Relaxed structures: ZnGeAs2

The crystal structure of ZnGeAs2 was changed from I-42d to R3m or P-4m2. The composition was held, and the atoms and the lattice relaxed within each structure's symmetry.

ZnGeAs2 (R3m), relaxed in LDA (CP2K):
{"group": "R3m", "cell": {"a": 3.979, "c": 19.24}, "sites": [["As", "3a", 0, 0, 0.3792], ["As", "3a", 0, 0, 0.8698], ["Ge", "3a", 0, 0, 0.9928], ["Zn", "3a", 0, 0, 0.5082]]}

ZnGeAs2 (P-4m2), relaxed in r2SCAN (GPAW):
{"group": "P-4m2", "cell": {"a": 3.979, "c": 5.67}, "sites": [["As", "2g", 0, 0.5, 0.2429], ["Ge", "1d", 0, 0, 0.5], ["Zn", "1b", 0.5, 0.5, 0]]}

ZnGeAs2 (P-4m2), relaxed in LDA (CP2K):
{"group": "P-4m2", "cell": {"a": 3.946, "c": 5.608}, "sites": [["As", "2g", 0, 0.5, 0.2418], ["Ge", "1d", 0, 0, 0.5], ["Zn", "1b", 0.5, 0.5, 0]]}
